Relaxed structures: Mg2Sc2Pd

In Mg2Sc2Pd, every Sc atom was replaced by Ti, La or Hf. Each began in the structure of Mg2Sc2Pd, and the atoms and the lattice relaxed within its symmetry.

Mg2Sc2Pd (I4/mmm), relaxed in r2SCAN (our DFT code):
{"group": "I4/mmm", "cell": {"a": 3.325, "c": 19.184}, "sites": [["Mg", "4e", 0, 0, 0.198], ["Pd", "2a", 0, 0, 0], ["Sc", "4e", 0, 0, 0.4177]]}

Mg2Sc2Pd (I4/mmm), relaxed in PBEsol (our DFT code):
{"group": "I4/mmm", "cell": {"a": 3.292, "c": 19.191}, "sites": [["Mg", "4e", 0, 0, 0.1968], ["Pd", "2a", 0, 0, 0], ["Sc", "4e", 0, 0, 0.4182]]}

Mg2Sc2Pd (I4/mmm), relaxed in optB88-vdW (VASP):
{"group": "I4/mmm", "cell": {"a": 3.317, "c": 19.164}, "sites": [["Mg", "4e", 0, 0, 0.1973], ["Pd", "2a", 0, 0, 0], ["Sc", "4e", 0, 0, 0.4171]]}

Mg2Sc2Pd (I4/mmm), relaxed in OFR2 (VASP):
{"group": "I4/mmm", "cell": {"a": 3.305, "c": 18.992}, "sites": [["Mg", "4e", 0, 0, 0.1984], ["Pd", "2a", 0, 0, 0], ["Sc", "4e", 0, 0, 0.417]]}

Mg2Sc2Pd (I4/mmm), relaxed in HSE06 (our DFT code):
{"group": "I4/mmm", "cell": {"a": 3.311, "c": 19.456}, "sites": [["Mg", "4e", 0, 0, 0.1976], ["Pd", "2a", 0, 0, 0], ["Sc", "4e", 0, 0, 0.4175]]}

Mg2Sc2Pd (I4/mmm), relaxed in HISS (our DFT code):
{"group": "I4/mmm", "cell": {"a": 3.315, "c": 19.454}, "sites": [["Mg", "4e", 0, 0, 0.1977], ["Pd", "2a", 0, 0, 0], ["Sc", "4e", 0, 0, 0.4175]]}

Mg2Ti2Pd (I4/mmm), relaxed in PBEsol (our DFT code):
{"group": "I4/mmm", "cell": {"a": 2.855, "c": 21.75}, "sites": [["Mg", "4e", 0, 0, 0.1921], ["Pd", "2a", 0, 0, 0], ["Ti", "4e", 0, 0, 0.4153]]}

Mg2Ti2Pd (I4/mmm), relaxed in OFR2 (VASP):
{"group": "I4/mmm", "cell": {"a": 2.859, "c": 21.682}, "sites": [["Mg", "4e", 0, 0, 0.1927], ["Pd", "2a", 0, 0, 0], ["Ti", "4e", 0, 0, 0.4146]]}

Mg2Ti2Pd (I4/mmm), relaxed in HSE06 (our DFT code):
{"group": "I4/mmm", "cell": {"a": 2.868, "c": 21.901}, "sites": [["Mg", "4e", 0, 0, 0.1921], ["Pd", "2a", 0, 0, 0], ["Ti", "4e", 0, 0, 0.4144]]}

Mg2Ti2Pd (I4/mmm), relaxed in HISS (our DFT code):
{"group": "I4/mmm", "cell": {"a": 2.855, "c": 22.093}, "sites": [["Mg", "4e", 0, 0, 0.1919], ["Pd", "2a", 0, 0, 0], ["Ti", "4e", 0, 0, 0.4142]]}

Mg2La2Pd (I4/mmm), relaxed in PBEsol (our DFT code):
{"group": "I4/mmm", "cell": {"a": 3.614, "c": 20.072}, "sites": [["La", "4e", 0, 0, 0.4136], ["Mg", "4e", 0, 0, 0.2082], ["Pd", "2a", 0, 0, 0]]}

Mg2La2Pd (I4/mmm), relaxed in OFR2 (VASP):
{"group": "I4/mmm", "cell": {"a": 3.628, "c": 20.026}, "sites": [["La", "4e", 0, 0, 0.4129], ["Mg", "4e", 0, 0, 0.2094], ["Pd", "2a", 0, 0, 0]]}

Mg2La2Pd (I4/mmm), relaxed in HSE06 (our DFT code):
{"group": "I4/mmm", "cell": {"a": 3.645, "c": 20.884}, "sites": [["La", "4e", 0, 0, 0.4147], ["Mg", "4e", 0, 0, 0.2066], ["Pd", "2a", 0, 0, 0]]}

Mg2La2Pd (I4/mmm), relaxed in HISS (our DFT code):
{"group": "I4/mmm", "cell": {"a": 3.656, "c": 20.93}, "sites": [["La", "4e", 0, 0, 0.4146], ["Mg", "4e", 0, 0, 0.2067], ["Pd", "2a", 0, 0, 0]]}

Mg2Hf2Pd (I4/mmm), relaxed in PBEsol (our DFT code):
{"group": "I4/mmm", "cell": {"a": 3.014, "c": 21.911}, "sites": [["Hf", "4e", 0, 0, 0.4136], ["Mg", "4e", 0, 0, 0.195], ["Pd", "2a", 0, 0, 0]]}

Mg2Hf2Pd (I4/mmm), relaxed in optB88-vdW (VASP):
{"group": "I4/mmm", "cell": {"a": 3.053, "c": 21.758}, "sites": [["Hf", "4e", 0, 0, 0.4123], ["Mg", "4e", 0, 0, 0.1956], ["Pd", "2a", 0, 0, 0]]}

Mg2Hf2Pd (I4/mmm), relaxed in OFR2 (VASP):
{"group": "I4/mmm", "cell": {"a": 3.026, "c": 21.61}, "sites": [["Hf", "4e", 0, 0, 0.413], ["Mg", "4e", 0, 0, 0.1957], ["Pd", "2a", 0, 0, 0]]}

Mg2Hf2Pd (I4/mmm), relaxed in HSE06 (our DFT code):
{"group": "I4/mmm", "cell": {"a": 3.101, "c": 21.292}, "sites": [["Hf", "4e", 0, 0, 0.4124], ["Mg", "4e", 0, 0, 0.1958], ["Pd", "2a", 0, 0, 0]]}

Mg2Hf2Pd (I4/mmm), relaxed in HISS (our DFT code):
{"group": "I4/mmm", "cell": {"a": 3.105, "c": 21.279}, "sites": [["Hf", "4e", 0, 0, 0.4126], ["Mg", "4e", 0, 0, 0.1956], ["Pd", "2a", 0, 0, 0]]}

Mg2La2Pd (I4/mmm), held on the lattice of Mg2Sc2Pd, relaxed in r2SCAN (our DFT code):
{"group": "I4/mmm", "cell": {"a": 3.325, "c": 19.184}, "sites": [["La", "4e", 0, 0, 0.4057], ["Mg", "4e", 0, 0, 0.2117], ["Pd", "2a", 0, 0, 0]]}

Mg2La2Pd (I4/mmm), held on the lattice of Mg2Sc2Pd, relaxed in PBEsol (our DFT code):
{"group": "I4/mmm", "cell": {"a": 3.292, "c": 19.191}, "sites": [["La", "4e", 0, 0, 0.4061], ["Mg", "4e", 0, 0, 0.2104], ["Pd", "2a", 0, 0, 0]]}

Mg2La2Pd (I4/mmm), held on the lattice of Mg2Sc2Pd, relaxed in OFR2 (VASP):
{"group": "I4/mmm", "cell": {"a": 3.305, "c": 18.992}, "sites": [["La", "4e", 0, 0, 0.4057], ["Mg", "4e", 0, 0, 0.2113], ["Pd", "2a", 0, 0, 0]]}

Mg2La2Pd (I4/mmm), held on the lattice of Mg2Sc2Pd, relaxed in HSE06 (our DFT code):
{"group": "I4/mmm", "cell": {"a": 3.311, "c": 19.457}, "sites": [["La", "4e", 0, 0, 0.4062], ["Mg", "4e", 0, 0, 0.2102], ["Pd", "2a", 0, 0, 0]]}

Mg2La2Pd (I4/mmm), held on the lattice of Mg2Sc2Pd, relaxed in HISS (our DFT code):
{"group": "I4/mmm", "cell": {"a": 3.315, "c": 19.452}, "sites": [["La", "4e", 0, 0, 0.4061], ["Mg", "4e", 0, 0, 0.2106], ["Pd", "2a", 0, 0, 0]]}
